Relaxed structures: SrPbTi2O6

One point defect at a time was put into SrPbTi2O6: Ti vacancy (site 1 of 2); Li interstitial. The perfect cell has 40 atoms. Its lattice was held, and the atoms relaxed.

SrPbTi2O6 (started in P-1), relaxed in r2SCAN:
{"group": "C2/m", "cell": {"a": 17.257, "b": 3.778, "c": 12.274, "beta": 133.93}, "sites": [["O", "4i", 0.0298, 0.5, 0.4231], ["O", "4i", 0.0378, 0, 0.8125], ["O", "4i", 0.1068, 0, 0.6338], ["O", "4i", 0.1622, 0, 0.453], ["O", "4i", 0.2088, 0.5, 0.875], ["O", "4i", 0.2285, 0, 0.2728], ["Pb", "4i", 0.1512, 0.5, 0.9885], ["Sr", "4i", 0.1561, 0.5, 0.3132], ["Ti", "4i", 0.0323, 0, 0.3861], ["Ti", "4i", 0.1481, 0.5, 0.6752]]}

SrPbTi2O6 (P-1), relaxed in PBEsol:
{"group": "P-1", "cell": {"a": 3.763, "b": 8.792, "c": 8.986, "alpha": 88.09, "beta": 77.92, "gamma": 77.65}, "sites": [["O", "2i", 0.045, 0.1817, 0.7282], ["O", "2i", 0.1066, 0.3633, 0.4235], ["O", "2i", 0.1655, 0.5435, 0.1256], ["O", "2i", 0.2236, 0.7387, 0.8143], ["O", "2i", 0.291, 0.8715, 0.5464], ["O", "2i", 0.4728, 0.4204, 0.6341], ["Pb", "2i", 0.3389, 0.3138, 0.0084], ["Sr", "2i", 0.342, 0.002, 0.314], ["Ti", "2i", 0.0257, 0.6227, 0.326], ["Ti", "2i", 0.3533, 0.6779, 0.6156]]}

A neutral Ti vacancy (site 1 of 2) in SrPbTi2O6 (P-1), 40-atom cell, spin-polarized, relaxed in r2SCAN:
39
Lattice="0 7.557 0 -0.0561 -1.8892 -8.6282 -8.8404 1.8892 -0.0554" pbc="T T T"
Sr -2.644 3.776 -8.515
Sr -6.34 5.597 -8.336
O -3.676 1.733 -7.795
O -0.091 3.509 -7.704
O -3.983 5.663 -7.502
O -6.436 0.139 -6.969
O -6.242 3.558 -7.04
O -1.657 5.559 -6.108
Pb -8.813 1.635 -6.033
Ti -3.526 5.634 -5.795
Pb -0.164 3.889 -5.723
Ti -5.806 3.693 -5.382
O -3.86 3.792 -5.375
O -3.862 -0.056 -5.344
Ti -5.774 7.588 -5.334
O -5.684 5.643 -5.097
O -7.871 3.999 -4.949
O -6.014 1.885 -4.805
O -7.968 7.423 -4.808
O -1.094 0.111 -4.062
O -1.284 3.51 -3.947
O -3.391 5.665 -3.564
Ti -2.82 -0.019 -3.404
Ti -3.106 3.691 -3.288
O -3.503 1.759 -3.197
O -5.597 7.507 -3.183
O -5.203 3.739 -3.026
Pb -8.67 3.832 -2.967
Ti -5.551 1.806 -2.766
Ti -5.495 5.661 -2.721
Pb -8.788 7.687 -2.669
O -7.446 2.042 -2.312
O -7.309 5.453 -2.217
O -2.232 7.334 -1.73
O -2.574 3.82 -1.626
O -4.891 5.795 -1.104
O -5.154 1.661 -1.047
Sr -2.885 1.683 -0.356
Sr -5.932 3.745 -0.056

A neutral Ti vacancy (site 1 of 2) in SrPbTi2O6 (P-1), 40-atom cell, spin-polarized, relaxed in PBEsol:
39
Lattice="0 7.525 0 -0.0524 -1.8813 -8.5886 -8.7869 1.8813 -0.0518" pbc="T T T"
Sr -2.61 3.766 -8.459
Sr -6.3 5.575 -8.273
O -3.598 1.72 -7.826
O -0.084 3.482 -7.681
O -3.961 5.633 -7.468
O -6.205 3.525 -7.012
O -6.416 0.156 -6.943
O -1.639 5.541 -6.084
Pb -8.644 1.689 -5.985
Ti -3.487 5.613 -5.764
Pb -0.156 3.897 -5.701
Ti -5.762 3.679 -5.353
O -3.833 -0.049 -5.33
O -3.828 3.765 -5.333
Ti -5.735 7.549 -5.31
O -5.664 5.616 -5.093
O -7.838 3.958 -4.944
O -6.006 1.876 -4.782
O -7.89 7.385 -4.756
O -1.104 0.147 -4.06
O -1.272 3.544 -3.889
O -3.393 5.639 -3.55
Ti -2.815 -0.012 -3.394
Ti -3.104 3.676 -3.271
O -3.476 1.766 -3.179
O -5.519 7.476 -3.185
O -5.202 3.723 -2.999
Pb -8.638 3.784 -2.948
Ti -5.55 1.795 -2.742
Ti -5.468 5.645 -2.704
Pb -8.768 7.571 -2.638
O -7.41 1.99 -2.278
O -7.3 5.48 -2.237
O -2.22 7.284 -1.724
O -2.589 3.82 -1.587
O -4.877 5.787 -1.085
O -5.118 1.629 -1.032
Sr -2.862 1.658 -0.368
Sr -5.82 3.722 -0.049

A neutral Li interstitial in SrPbTi2O6 (P-1), 40-atom cell, spin-polarized, relaxed in r2SCAN:
41
Lattice="0 7.557 0 -0.0561 -1.8892 -8.6282 -8.8404 1.8892 -0.0554" pbc="T T T"
Sr -2.775 0.074 -8.639
Sr -2.802 3.788 -8.609
Sr -6.424 5.726 -8.435
O -4.146 5.727 -7.662
O -4.052 1.911 -7.596
O -6.519 0.144 -7.076
O -6.529 3.72 -7.095
O -1.792 5.597 -6.512
O -1.713 2.011 -6.396
Pb -0.053 0.148 -5.974
Ti -3.529 5.693 -5.965
Ti -3.479 1.944 -5.899
Pb -0.219 3.906 -5.942
O -3.834 3.823 -5.557
O -3.729 0.036 -5.539
Ti -6.009 3.802 -5.416
Ti -6.023 7.623 -5.386
O -5.683 5.71 -5.112
O -5.607 1.933 -5.019
O -7.804 3.737 -4.761
O -7.784 7.659 -4.74
O -1.094 -0.021 -4.019
O -1.135 3.903 -3.96
O -3.227 1.937 -3.717
O -3.321 5.704 -3.727
Ti -2.849 0.03 -3.49
Ti -2.937 3.83 -3.327
O -5.145 7.602 -3.212
O -5.128 3.82 -3.146
Ti -5.504 1.936 -2.854
Ti -5.479 5.71 -2.874
Pb -8.783 3.837 -2.784
Pb -8.803 7.582 -2.793
O -7.232 5.643 -2.417
O -7.215 2.012 -2.3
O -2.515 7.575 -1.715
O -2.483 3.839 -1.631
Li -4.29 7.596 -1.363
O -4.858 1.788 -1.157
O -4.908 5.857 -1.153
Sr -6.034 3.807 -0.146

A neutral Li interstitial in SrPbTi2O6 (P-1), 40-atom cell, spin-polarized, relaxed in PBEsol:
41
Lattice="0 7.525 0 -0.0524 -1.8813 -8.5886 -8.7869 1.8813 -0.0518" pbc="T T T"
Sr -2.766 0.081 -8.595
Sr -2.787 3.771 -8.568
Sr -6.368 5.704 -8.38
O -4.033 1.908 -7.565
O -4.109 5.703 -7.63
O -6.485 0.151 -7.054
O -6.493 3.705 -7.073
O -1.75 5.605 -6.476
O -1.69 1.993 -6.391
Pb -0.036 0.082 -5.957
Ti -3.446 1.939 -5.87
Pb -0.185 3.84 -5.908
Ti -3.486 5.673 -5.931
O -3.711 0.04 -5.511
O -3.795 3.81 -5.526
Ti -5.969 3.788 -5.393
Ti -5.97 7.592 -5.367
O -5.644 5.688 -5.093
O -5.57 1.929 -4.996
O -7.756 3.744 -4.747
O -7.731 7.625 -4.722
O -1.082 -0.014 -3.995
O -1.131 3.872 -3.934
O -3.212 1.93 -3.696
O -3.301 5.682 -3.708
Ti -2.836 0.033 -3.469
Ti -2.93 3.814 -3.306
O -5.111 7.572 -3.197
O -5.106 3.806 -3.136
Ti -5.456 5.689 -2.858
Ti -5.482 1.929 -2.842
Pb -8.76 3.816 -2.772
Pb -8.762 7.549 -2.769
O -7.203 5.627 -2.388
O -7.19 1.997 -2.282
O -2.488 7.547 -1.695
O -2.464 3.825 -1.61
Li -4.265 7.567 -1.359
O -4.833 1.79 -1.142
O -4.875 5.828 -1.139
Sr -6 3.797 -0.147
